Relaxed structures: Ti2MoAlC2

Biaxial strain was applied to Ti2MoAlC2 in the (11-20) plane. Positive strain is tensile. The atoms and the rest of the lattice relaxed, so that the only stress is the imposed one.

Ti2MoAlC2 (P63mc), -1% biaxial strain in the (11-20) plane, relaxed in r2SCAN (VASP):
{"group": "Cmc2_1", "cell": {"a": 3.06, "b": 5.218, "c": 18.341}, "sites": [["Al", "4a", 0, 0.0036, 0.7486], ["C", "4a", 0, 0.3335, 0.9299], ["C", "4a", 0, 0.3336, 0.5686], ["Mo", "4a", 0, 0.3322, 0.1316], ["Ti", "4a", 0, 0.0002, 0.0014], ["Ti", "4a", 0, 0.3323, 0.37]]}

Ti2MoAlC2 (P63mc), -1% biaxial strain in the (11-20) plane, relaxed in PBE (VASP):
{"group": "Cmc2_1", "cell": {"a": 3.069, "b": 5.234, "c": 18.362}, "sites": [["Al", "4a", 0, 0.0035, 0.7487], ["C", "4a", 0, 0.3336, 0.9299], ["C", "4a", 0, 0.3337, 0.5686], ["Mo", "4a", 0, 0.3321, 0.131], ["Ti", "4a", 0, 0.0002, 0.0013], ["Ti", "4a", 0, 0.3322, 0.3704]]}

Ti2MoAlC2 (P63mc), -2% biaxial strain in the (11-20) plane, relaxed in r2SCAN (VASP):
{"group": "Cmc2_1", "cell": {"a": 3.078, "b": 5.165, "c": 18.155}, "sites": [["Al", "4a", 0, 0.0078, 0.7489], ["C", "4a", 0, 0.3339, 0.9296], ["C", "4a", 0, 0.334, 0.5688], ["Mo", "4a", 0, 0.331, 0.1322], ["Ti", "4a", 0, 0.0004, 0.0013], ["Ti", "4a", 0, 0.331, 0.3693]]}

Ti2MoAlC2 (P63mc), -2% biaxial strain in the (11-20) plane, relaxed in PBE (VASP):
{"group": "Cmc2_1", "cell": {"a": 3.086, "b": 5.181, "c": 18.176}, "sites": [["Al", "4a", 0, 0.0078, 0.749], ["C", "4a", 0, 0.334, 0.9297], ["C", "4a", 0, 0.3342, 0.5687], ["Mo", "4a", 0, 0.3307, 0.1316], ["Ti", "4a", 0, 0.0003, 0.0012], ["Ti", "4a", 0, 0.3307, 0.3698]]}

Ti2MoAlC2 (P63mc), -3% biaxial strain in the (11-20) plane, relaxed in r2SCAN (VASP):
{"group": "Cmc2_1", "cell": {"a": 3.097, "b": 5.112, "c": 17.97}, "sites": [["Al", "4a", 0, 0.013, 0.7491], ["C", "4a", 0, 0.3344, 0.9294], ["C", "4a", 0, 0.3345, 0.5689], ["Mo", "4a", 0, 0.3294, 0.1327], ["Ti", "4a", 0, 0.0006, 0.0012], ["Ti", "4a", 0, 0.3293, 0.3687]]}

Ti2MoAlC2 (P63mc), -3% biaxial strain in the (11-20) plane, relaxed in PBE (VASP):
{"group": "Cmc2_1", "cell": {"a": 3.106, "b": 5.128, "c": 17.991}, "sites": [["Al", "4a", 0, 0.0128, 0.7493], ["C", "4a", 0, 0.3346, 0.9294], ["C", "4a", 0, 0.3348, 0.5689], ["Mo", "4a", 0, 0.3291, 0.1322], ["Ti", "4a", 0, 0.0005, 0.0011], ["Ti", "4a", 0, 0.3289, 0.3692]]}

Ti2MoAlC2 (P63mc), -3% biaxial strain in the (11-20) plane, other dimensions held, relaxed in r2SCAN (VASP):
{"group": "Cmc2_1", "cell": {"a": 3.043, "b": 5.112, "c": 17.97}, "sites": [["Al", "4a", 0, 0.0085, 0.7494], ["C", "4a", 0, 0.3341, 0.9294], ["C", "4a", 0, 0.3342, 0.5688], ["Mo", "4a", 0, 0.3306, 0.1331], ["Ti", "4a", 0, 0.0003, 0.001], ["Ti", "4a", 0, 0.3306, 0.3683]]}

Ti2MoAlC2 (P63mc), -3% biaxial strain in the (11-20) plane, other dimensions held, relaxed in PBE (VASP):
{"group": "Cmc2_1", "cell": {"a": 3.052, "b": 5.128, "c": 17.991}, "sites": [["Al", "4a", 0, 0.0085, 0.7495], ["C", "4a", 0, 0.3342, 0.9294], ["C", "4a", 0, 0.3344, 0.5687], ["Mo", "4a", 0, 0.3303, 0.1326], ["Ti", "4a", 0, 0.0003, 0.001], ["Ti", "4a", 0, 0.3304, 0.3687]]}
